Relaxed structures: Ba2Al4Si3Ge

One point defect at a time was put into Ba2Al4Si3Ge: Al vacancy (site 1 of 3); Si vacancy (5-fold site). The perfect cell has 30 atoms. Its lattice was held, and the atoms relaxed.

Ba2Al4Si3Ge (P-4m2), relaxed in PBEsol:
{"group": "P-4m2", "cell": {"a": 4.676, "c": 9.871}, "sites": [["Al", "1a", 0, 0, 0], ["Al", "1b", 0.5, 0.5, 0], ["Al", "2g", 0, 0.5, 0.3821], ["Ba", "2g", 0, 0.5, 0.7443], ["Ge", "1c", 0.5, 0.5, 0.5], ["Si", "1d", 0, 0, 0.5], ["Si", "2g", 0, 0.5, 0.1207]]}

A neutral Al vacancy (site 1 of 3) in Ba2Al4Si3Ge (P-4m2), 30-atom cell, relaxed in r2SCAN:
{"group": "C222", "cell": {"a": 6.671, "b": 20.013, "c": 9.995}, "sites": [["Al", "2b", 0, 0.5, 0], ["Al", "4g", 0, 0.1618, 0], ["Al", "4g", 0, 0.3315, 0], ["Al", "4k", 0.25, 0.25, 0.3827], ["Al", "8l", 0.2428, 0.4153, 0.6174], ["Ba", "4k", 0.25, 0.25, 0.745], ["Ba", "8l", 0.2372, 0.0805, 0.2494], ["Ge", "2c", 0, 0.5, 0.5], ["Ge", "4h", 0, 0.166, 0.5], ["Si", "2d", 0, 0, 0.5], ["Si", "4h", 0, 0.3323, 0.5], ["Si", "4k", 0.25, 0.25, 0.1216], ["Si", "8l", 0.2302, 0.4128, 0.8754]]}

A neutral Al vacancy (site 1 of 3) in Ba2Al4Si3Ge (P-4m2), 30-atom cell, relaxed in PBEsol:
{"group": "C222", "cell": {"a": 6.613, "b": 19.838, "c": 9.871}, "sites": [["Al", "2b", 0, 0.5, 0], ["Al", "4g", 0, 0.1624, 0], ["Al", "4g", 0, 0.3319, 0], ["Al", "4k", 0.25, 0.25, 0.3816], ["Al", "8l", 0.2445, 0.4157, 0.619], ["Ba", "4k", 0.25, 0.25, 0.7457], ["Ba", "8l", 0.2386, 0.0809, 0.2491], ["Ge", "2c", 0, 0.5, 0.5], ["Ge", "4h", 0, 0.1662, 0.5], ["Si", "2d", 0, 0, 0.5], ["Si", "4h", 0, 0.3328, 0.5], ["Si", "4k", 0.25, 0.25, 0.1214], ["Si", "8l", 0.234, 0.4137, 0.8765]]}

A neutral Si vacancy (5-fold site) in Ba2Al4Si3Ge (P-4m2), 30-atom cell, relaxed in r2SCAN:
29
Lattice="-4.7172 -4.7172 0 0 0 -9.9948 4.7172 -9.4344 0" pbc="T T T"
Si -2.354 -4.722 -8.77
Si 2.354 -4.713 -8.77
Si 2.359 -9.434 -8.729
Ba 0.041 -7.118 -7.493
Ba -0.041 -2.317 -7.493
Ba 0 -11.793 -7.321
Al -2.345 -4.73 -6.181
Al 2.345 -4.705 -6.181
Al 2.359 -9.434 -6.147
Si -0.008 -9.433 -4.987
Ge -2.359 -7.076 -5.008
Ge 2.359 -7.066 -4.988
Si -4.709 -4.719 -4.987
Si 0 -4.717 -5.007
Ge -2.359 -2.368 -4.988
Al 0 -7.077 -3.81
Al 0 -2.357 -3.81
Al 0 -11.793 -3.705
Ba 2.359 -9.434 -2.583
Ba -2.347 -4.728 -2.563
Ba 2.347 -4.706 -2.563
Si 0.021 -7.098 -1.183
Si -0.021 -2.337 -1.183
Al -0.032 -13.916 -0.067
Al 2.118 -11.761 -0.069
Al 0.032 -9.669 -0.067
Al 2.599 -7.108 -0.069
Al -2.359 -7.076 -0.006
Al 0 -4.717 -0.006

A neutral Si vacancy (5-fold site) in Ba2Al4Si3Ge (P-4m2), 30-atom cell, relaxed in PBEsol:
29
Lattice="-4.676 -4.676 0 0 0 -9.8706 4.676 -9.3519 0" pbc="T T T"
Si -2.331 -9.359 -8.677
Si 2.338 -9.352 -8.652
Si -2.345 -4.669 -8.677
Ba 0.053 -7.067 -7.406
Ba -0.053 -2.285 -7.406
Ba 0 -11.69 -7.25
Al 2.338 -9.352 -6.081
Al -2.335 -4.679 -6.115
Al 2.335 -4.673 -6.115
Ge -2.338 -7.014 -4.959
Si 0 -4.676 -4.956
Si 0.004 -13.987 -4.9
Ge 2.29 -11.696 -4.9
Si -0.004 -9.392 -4.9
Ge 2.386 -7.007 -4.9
Al 0.013 -7.029 -3.762
Al -0.013 -2.323 -3.762
Al 0 -11.69 -3.454
Ba 2.338 -9.352 -2.548
Ba -2.294 -4.719 -2.536
Ba 2.294 -4.633 -2.536
Si 0.037 -7.051 -1.167
Si -0.037 -2.301 -1.167
Al -0.021 -13.783 -0.104
Al 2.089 -11.669 -0.106
Al 0.021 -9.597 -0.104
Al 2.587 -7.035 -0.106
Al -2.338 -7.014 -0.003
Al 0 -4.676 -0.003
